Relaxed structures: HfZr3O8

In HfZr3O8, every O atom was replaced by S or Se. Each began in the structure of HfZr3O8, and the atoms and the lattice relaxed within its symmetry.

HfZr3O8 (C2/m), unstable to distortion according to a learned potential, relaxed in PBE (VASP):
{"group": "C2/m", "cell": {"a": 11.976, "b": 3.611, "c": 6.254, "beta": 100.03}, "sites": [["Hf", "2b", 0, 0.5, 0], ["O", "4i", 0.0616, 0.5, 0.6895], ["O", "4i", 0.0622, 0, 0.1851], ["O", "4i", 0.1866, 0.5, 0.0624], ["O", "4i", 0.1872, 0, 0.5622], ["Zr", "2c", 0, 0, 0.5], ["Zr", "4i", 0.2496, 0, 0.2494]]}

HfZr3S8 (C2/m), unstable to distortion according to a learned potential, relaxed in PBE (VASP):
{"group": "C2/m", "cell": {"a": 15.122, "b": 4.345, "c": 7.57, "beta": 99.45}, "sites": [["Hf", "2b", 0, 0.5, 0], ["S", "4i", 0.0639, 0, 0.1779], ["S", "4i", 0.0662, 0.5, 0.698], ["S", "4i", 0.1788, 0, 0.5445], ["S", "4i", 0.1896, 0.5, 0.0833], ["Zr", "2c", 0, 0, 0.5], ["Zr", "4i", 0.2455, 0, 0.2556]]}

HfZr3Se8 (C2/m), relaxed in PBE (VASP):
{"group": "C2/m", "cell": {"a": 15.74, "b": 5.019, "c": 6.797, "beta": 92.14}, "sites": [["Hf", "2b", 0, 0.5, 0], ["Se", "4i", 0.072, 0.5, 0.3604], ["Se", "4i", 0.0729, 0, 0.8678], ["Se", "4i", 0.1761, 0.5, 0.8832], ["Se", "4i", 0.1769, 0, 0.3861], ["Zr", "2c", 0, 0, 0.5], ["Zr", "4i", 0.2479, 0, 0.7507]]}
